Computed properties of Li2AcAlTeSe2S (P1)

Li2AcAlTeSe2S was derived from Li2AcBS4 (I-42m) by replacing 75% of the S by Se in an ordered pattern, then replacing B by Al, then replacing 33.3% of the Se by Te in an ordered pattern.

Method
We optimised the atoms and lattice with plane-wave r2SCAN in our DFT code. We then ran the hybrid HSE06 (VASP) on the result. For comparison we relaxed it with PBEsol (our DFT code).

Computing times, on virtual CPUs of a shared AMD EPYC server
Method | k-points | One run
r2SCAN (our DFT code) | 5×5×5 | 3.5 min on 1 CPU
PBEsol (our DFT code) | 5×5×5 | 2.9 min on 1 CPU
MN15-L (VASP) | 5×5×5 | not given
mBJ (VASP) | 5×5×5 | not given
PBE0 (our DFT code) | 3×3×3 | 1.8 min on 2 CPUs
HSE06 (VASP) | 3×3×3 | not given
HSE06+BSE (VASP) | 5×5×5 | not given
One run is the wall time to compute the 8-atom cell from scratch, at fixed geometry with those k-points, plus any analysis of its bands, orbitals and charges, which differs between methods. The time of a method with +BSE in its name includes its semilocal bands and screening, but not the run whose gap it borrows.

Spin-orbit coupling is left out of the properties listed below, though the crystal holds Ac and Te. The formation energy's elemental references include the S8 molecule.

Structure
The crystal is triclinic (P1). Its primitive cell in JSON:
{"lattice_angstrom": [[-3.3953, 3.3642, 4.0352], [3.357, -3.3935, 4.0299], [3.6392, 3.6375, -4.0629]], "species": ["Li", "Li", "Al", "Te", "S", "Se", "Se", "Ac"], "fractional": [[0.7267, 0.1952, 0.4887], [0.22, 0.7405, 0.5217], [0.4955, 0.5122, 0.9737], [0.5531, 0.5522, 0.4069], [0.4743, 0.8757, 0.997], [0.1409, 0.1415, 0.5955], [0.8766, 0.475, 0.9967], [0.0128, 0.0077, 0.0198]]}

Properties
Band gap (eV): r2SCAN gives 2.45, HSE06 gives 2.82, PBEsol gives 1.80
Formation energy (eV/atom): r2SCAN gives −1.566, PBEsol gives −1.343
Volume per atom (Å³): r2SCAN gives 24.66, PBEsol gives 23.58
Mean static permittivity: r2SCAN gives 14.0, PBEsol gives 14.8

In r2SCAN the gap is indirect; the valence edge is mainly Se p and Te p. Excitons were added by the Bethe-Salpeter equation (HSE06+BSE, in VASP), on r2SCAN bands moved rigidly to the gap of HSE06. The equation's k-mesh and limited bands can put its refractive index 5% off, or 10% near the absorption edge. HSE06's gap is often 1 to 3 eV too narrow in a wide-gap crystal, and about 1 eV in a thin film, which puts the excitons too low by as much, and an index up to 15% too high. In HSE06+BSE, the mean refractive index at 589 nm is 2.78.

Stability
At 0 K, r2SCAN finds no imaginary vibration at the zone centre. Its r2SCAN energy of mixing from Li2AcAlSe3S and Li2AcAlTe3S in the Cm structure is +9 meV/atom.